Relaxed structures: ZrNbMoIr

One point defect at a time was put into ZrNbMoIr: Nb-on-Zr antisite; Mo vacancy; Zr-on-Ir antisite. The perfect cell has 32 atoms. Its lattice was held, and the atoms relaxed.

A neutral Nb-on-Zr antisite in ZrNbMoIr (F-43m), 32-atom cell, relaxed in r2SCAN:
{"group": "F-43m", "cell": {"a": 12.971}, "sites": [["Ir", "16e", 0.1241, 0.1241, 0.8759], ["Ir", "16e", 0.1257, 0.1257, 0.3743], ["Mo", "16e", 0.1231, 0.1231, 0.1231], ["Mo", "16e", 0.1251, 0.1251, 0.6251], ["Nb", "4a", 0, 0, 0], ["Nb", "4c", 0.25, 0.25, 0.25], ["Nb", "4d", 0.25, 0.25, 0.75], ["Nb", "24f", 0, 0, 0.249], ["Zr", "4b", 0, 0, 0.5], ["Zr", "24g", 0.0005, 0.25, 0.75]]}

A neutral Nb-on-Zr antisite in ZrNbMoIr (F-43m), 32-atom cell, relaxed in PBEsol:
{"group": "F-43m", "cell": {"a": 12.873}, "sites": [["Ir", "16e", 0.1241, 0.1241, 0.8759], ["Ir", "16e", 0.1256, 0.1256, 0.3744], ["Mo", "16e", 0.1232, 0.1232, 0.1232], ["Mo", "16e", 0.1251, 0.1251, 0.6251], ["Nb", "4a", 0, 0, 0], ["Nb", "4c", 0.25, 0.25, 0.25], ["Nb", "4d", 0.25, 0.25, 0.75], ["Nb", "24f", 0, 0, 0.2491], ["Zr", "4b", 0, 0, 0.5], ["Zr", "24g", 0.0005, 0.25, 0.75]]}

A neutral Nb-on-Zr antisite in ZrNbMoIr (F-43m), 32-atom cell, relaxed in r2SCAN+SOC:
{"group": "F-43m", "cell": {"a": 12.974}, "sites": [["Ir", "16e", 0.124, 0.124, 0.876], ["Ir", "16e", 0.1257, 0.1257, 0.3743], ["Mo", "16e", 0.1231, 0.1231, 0.1231], ["Mo", "16e", 0.1251, 0.1251, 0.6251], ["Nb", "4a", 0, 0, 0], ["Nb", "4c", 0.25, 0.25, 0.25], ["Nb", "4d", 0.25, 0.25, 0.75], ["Nb", "24f", 0, 0, 0.249], ["Zr", "4b", 0, 0, 0.5], ["Zr", "24g", 0.0005, 0.25, 0.75]]}

A neutral Mo vacancy in ZrNbMoIr (F-43m), 32-atom cell, relaxed in r2SCAN:
{"group": "F-43m", "cell": {"a": 12.971}, "sites": [["Ir", "4a", 0, 0, 0], ["Ir", "4b", 0, 0, 0.5], ["Ir", "24g", 0.0003, 0.25, 0.75], ["Mo", "4c", 0.25, 0.25, 0.25], ["Mo", "24f", 0, 0, 0.2503], ["Nb", "16e", 0.1235, 0.1235, 0.3765], ["Nb", "16e", 0.124, 0.124, 0.876], ["Zr", "16e", 0.1258, 0.1258, 0.1258], ["Zr", "16e", 0.1297, 0.1297, 0.6297]]}

A neutral Mo vacancy in ZrNbMoIr (F-43m), 32-atom cell, relaxed in PBEsol:
{"group": "F-43m", "cell": {"a": 12.873}, "sites": [["Ir", "4a", 0, 0, 0], ["Ir", "4b", 0, 0, 0.5], ["Ir", "24g", 0.0003, 0.25, 0.25], ["Mo", "4c", 0.25, 0.25, 0.25], ["Mo", "24f", 0, 0, 0.2503], ["Nb", "16e", 0.1236, 0.1236, 0.3764], ["Nb", "16e", 0.124, 0.124, 0.876], ["Zr", "16e", 0.1258, 0.1258, 0.1258], ["Zr", "16e", 0.1299, 0.1299, 0.6299]]}

A neutral Zr-on-Ir antisite in ZrNbMoIr (F-43m), 32-atom cell, relaxed in r2SCAN:
{"group": "F-43m", "cell": {"a": 12.971}, "sites": [["Ir", "4b", 0, 0, 0.5], ["Ir", "24g", 0.0001, 0.25, 0.75], ["Mo", "4c", 0.25, 0.25, 0.25], ["Mo", "4d", 0.25, 0.25, 0.75], ["Mo", "24f", 0, 0, 0.2506], ["Nb", "16e", 0.1236, 0.1236, 0.3764], ["Nb", "16e", 0.1274, 0.1274, 0.8726], ["Zr", "4a", 0, 0, 0], ["Zr", "16e", 0.1244, 0.1244, 0.6244], ["Zr", "16e", 0.1279, 0.1279, 0.1279]]}

A neutral Zr-on-Ir antisite in ZrNbMoIr (F-43m), 32-atom cell, relaxed in PBEsol:
{"group": "F-43m", "cell": {"a": 12.873}, "sites": [["Ir", "4b", 0, 0, 0.5], ["Ir", "24g", 0.0001, 0.25, 0.25], ["Mo", "4c", 0.25, 0.25, 0.25], ["Mo", "4d", 0.25, 0.25, 0.75], ["Mo", "24f", 0, 0, 0.251], ["Nb", "16e", 0.1236, 0.1236, 0.3764], ["Nb", "16e", 0.1272, 0.1272, 0.8728], ["Zr", "4a", 0, 0, 0], ["Zr", "16e", 0.1245, 0.1245, 0.6245], ["Zr", "16e", 0.1276, 0.1276, 0.1276]]}
